Trigonal Cd2Hg2S3Se from first principles

The starting structure is that of CdS (P6_3mc), with 1/2 of the Cd replaced by Hg and 1/4 of the S replaced by Se in one ordered arrangement.

Structure relaxed by PBE in our DFT code. Also run on that structure: the hybrid PBE0 (PySCF). Relaxed separately: the machine-learned potential PET-OMat-S and r2SCAN (our DFT code).

Computing times, on virtual CPUs of a shared Intel Xeon (Granite Rapids) server
Method | k-points | One run
PBE (our DFT code) | 6×6×2 | 36 s on 1 CPU
r2SCAN (our DFT code) | 6×6×2 | 29 s on 1 CPU
PBE0 (PySCF) | 4×4×1 | not given
PET-OMat-S | n/a | under 1 s on 1 CPU
One run is the wall time to compute the 8-atom cell from scratch, at fixed geometry with those k-points, plus any analysis of its bands, orbitals and charges, which differs between methods.

Spin-orbit coupling is left out of the properties listed below, though the crystal holds Hg. The formation energy's elemental references include the S8 molecule.

data_Cd2Hg2S3Se
_symmetry_space_group_name_H-M 'P3m1'
_symmetry_Int_Tables_number 156
_cell_length_a 4.264
_cell_length_b 4.264
_cell_length_c 13.913
_cell_angle_alpha 90
_cell_angle_beta 90
_cell_angle_gamma 120
loop_
_atom_site_label
_atom_site_fract_x
_atom_site_fract_y
_atom_site_fract_z
S1 0.3333 0.6667 0.4365
S2 0 0 0.194
S3 0 0 0.6836
Se1 0.3333 0.6667 0.9389
Cd1 0.3333 0.6667 0.2512
Cd2 0 0 0.0094
Hg1 0.3333 0.6667 0.744
Hg2 0 0 0.4965

At 0 K, PBE finds no imaginary vibration at the zone centre.

Property | Method and value
Band gap (eV) | PBE gives 0.00, PBE0 gives 1.29, r2SCAN gives 0.37
Formation energy (eV/atom) | PBE gives −0.395, PET-OMat-S gives −0.380
Volume per atom (Å³) | PBE gives 27.39, PET-OMat-S gives 27.50, r2SCAN gives 26.57
Bulk modulus (GPa) | PBE gives 49, PET-OMat-S gives 49
Harmonic-mean electron mass (m_e) | r2SCAN gives 0.054
Harmonic-mean hole mass (m_e) | r2SCAN gives 0.15
Shear modulus (GPa) | PET-OMat-S gives 16

It has no band gap in PBE.